Relaxed structures: Zn4S3O

In Zn4S3O, every S atom was replaced by Se or Te. Each began in the structure of Zn4S3O, and the atoms and the lattice relaxed within its symmetry.

Zn4Se3O (Cm), unstable to distortion according to a learned potential, relaxed in PBEsol (VASP):
{"group": "Cm", "cell": {"a": 13.972, "b": 3.834, "c": 6.54, "beta": 117.47}, "sites": [["O", "2a", 0.1886, 0.5, 0.0243], ["Se", "2a", 0.1922, 0, 0.5132], ["Se", "2a", 0.4259, 0, 0.096], ["Se", "2a", 0.4483, 0.5, 0.6283], ["Zn", "2a", 0.0004, 0, 0.3308], ["Zn", "2a", 0.027, 0.5, 0.8702], ["Zn", "2a", 0.2294, 0, 0.9291], ["Zn", "2a", 0.2489, 0.5, 0.3689]]}

Zn4Te3O (Cm), unstable to distortion according to a learned potential, relaxed in PBEsol (VASP):
{"group": "Cm", "cell": {"a": 13.717, "b": 4.168, "c": 7.618, "beta": 116.93}, "sites": [["O", "2a", 0.3203, 0, 0.9779], ["Te", "2a", 0.0088, 0, 0.3298], ["Te", "2a", 0.0837, 0.5, 0.8868], ["Te", "2a", 0.2771, 0.5, 0.5125], ["Zn", "2a", 0.2755, 0, 0.7037], ["Zn", "2a", 0.3005, 0.5, 0.0515], ["Zn", "2a", 0.4842, 0, 0.112], ["Zn", "2a", 0.4893, 0.5, 0.6653]]}

Zn4Se3O (Cm), held on the lattice of Zn4S3O, relaxed in PBEsol (VASP):
{"group": "Cm", "cell": {"a": 13.472, "b": 3.668, "c": 6.295, "beta": 117.71}, "sites": [["O", "2a", 0.187, 0.5, 0.0161], ["Se", "2a", 0.1985, 0, 0.506], ["Se", "2a", 0.4139, 0, 0.0982], ["Se", "2a", 0.4575, 0.5, 0.6407], ["Zn", "2a", 0.0055, 0, 0.3296], ["Zn", "2a", 0.0239, 0.5, 0.8973], ["Zn", "2a", 0.213, 0, 0.9064], ["Zn", "2a", 0.2613, 0.5, 0.3664]]}
